Tetragonal BaPb3O4 from first principles

This crystal was modelled from PbO (P4/nmm) by replacing 25% of the Pb by Sr in an ordered pattern, then replacing Sr by Ba.

HSE06: hybrid DFT (our DFT code), gave the structure
r2SCAN: meta-GGA DFT (our DFT code), relaxed for itself
MACE-MPA-0: machine-learned potential, relaxed for itself

Computing times, on virtual CPUs of a shared Intel Xeon server
Method | k-points | One run
HSE06 (our DFT code) | 6×6×6 | 3.3 min on 4 CPUs
r2SCAN (our DFT code) | 6×6×6 | 2.1 min on 1 CPU
mBJ (VASP) | 6×6×6 | not given
DD-RSH-CAM (VASP) | 3×3×3 | not given
MACE-MPA-0 | n/a | under 1 s on 1 CPU
One run is the wall time to compute the 8-atom cell from scratch, at fixed geometry with those k-points, plus any analysis of its bands, orbitals and charges, which differs between methods. One run of DD-RSH-CAM (VASP) leaves out the run for its permittivity.

Spin-orbit coupling is left out of the properties listed below, though the crystal holds Pb.

The crystal is tetragonal (I4mm). Its primitive cell in POSCAR format:
BaPb3O4
1.0
-4.1093 4.1093 0
-4.1093 -4.1093 0
4.1093 0 5.3732
O Ba Pb
4 1 3
Direct
0.0044 0.0044 0.9915
0.4871 0.4871 0.9915
0.0044 0.4871 0.9915
0.4871 0.0044 0.9915
0.8734 0.8734 0.2468
0.3515 0.3515 0.2029
0.6461 0.1461 0.7921
0.1461 0.6461 0.7921

Property | Method and value
Band gap (eV) | HSE06 gives 2.84, r2SCAN gives 2.30
Formation energy (eV/atom) | HSE06 gives −1.409, r2SCAN gives −1.608, MACE-MPA-0 gives −1.582
Volume per atom (Å³) | HSE06 gives 22.68, r2SCAN gives 21.39, MACE-MPA-0 gives 23.60
Harmonic-mean electron mass (m_e) | r2SCAN gives 0.709
Harmonic-mean hole mass (m_e) | r2SCAN gives 2.27

In HSE06 the gap is indirect. HLE16 in the program VASP disagrees on the harmonic-mean electron mass, giving 2.003 m_e. mBJ in the program VASP disagrees on the harmonic-mean electron mass, giving 1.676 m_e. Local-orbital LDA in the program SIESTA has no result, as it relaxes the parent to another structure. Local-orbital PBEsol in the program CP2K has no result, as it relaxes the parent to another structure.

At 0 K, HSE06 finds no imaginary vibration at the zone centre, though PBEsol in our DFT code finds it unstable against strain.